Orthorhombic LiSrNb2O6 from first principles

This crystal was built from NaSrNb2O6 (Cmmm) by replacing Na by Li.

VASP relaxed the cell in r2SCAN, with PBE PAW potentials (Li_sv, O, Sr_sv, Nb_sv), a 520 eV cutoff, Gaussian smearing of 0.1 eV. A copy was also relaxed with PBE (VASP) and the machine-learned potential MACE-MPA-0.

Computing times, on virtual CPUs of a shared server
Method | k-points | One run
r2SCAN (VASP) | 6×6×8 | 4 min on 2 CPUs
PBE (VASP) | 6×6×8 | 4.1 min on 1 CPU
LAK (VASP) | 6×6×8 | 6.2 min on 2 CPUs
MACE-MPA-0 | n/a | under 1 s on 1 CPU
One run is the wall time to compute the 10-atom cell from scratch, at fixed geometry with those k-points, plus any analysis of its bands, orbitals and charges, which differs between methods.

A machine-learned potential finds that this structure, once disturbed, distorts and gains at least 44 meV per atom. The density of states is a broadened average over interpolated bands, and can be 20% or more from the value at the Fermi level itself.

The crystal is orthorhombic (Cmmm). Its primitive cell in extended XYZ format, in Å:
10
Lattice="0 -3.9501 3.9174 0 3.9501 3.9174 -4.0163 0 0" pbc="T T T"
O 0 2.355 3.917
O 0 -2.355 3.917
O 0 0 5.539
O 0 0 2.295
O -2.008 -1.975 1.959
O -2.008 1.975 1.959
Li -2.008 0 3.917
Sr -2.008 0 0
Nb 0 -1.975 1.959
Nb 0 1.975 1.959

Property | r2SCAN | PBE | MACE-MPA-0
Formation energy (eV/atom) | −2.955 | −2.703 | −2.732
Volume per atom (Å³) | 12.43 | 12.66 | 12.82
Bulk modulus (GPa) | n/a | n/a | 154
Density of states at E_F (states/eV per atom) | 0.18 | 0.19 | n/a

It has no band gap in r2SCAN, and the states at the Fermi level are mainly Nb d.

At 0 K, MACE-MPA-0 finds it unstable, with imaginary vibration at the zone centre (down to 244i cm⁻¹).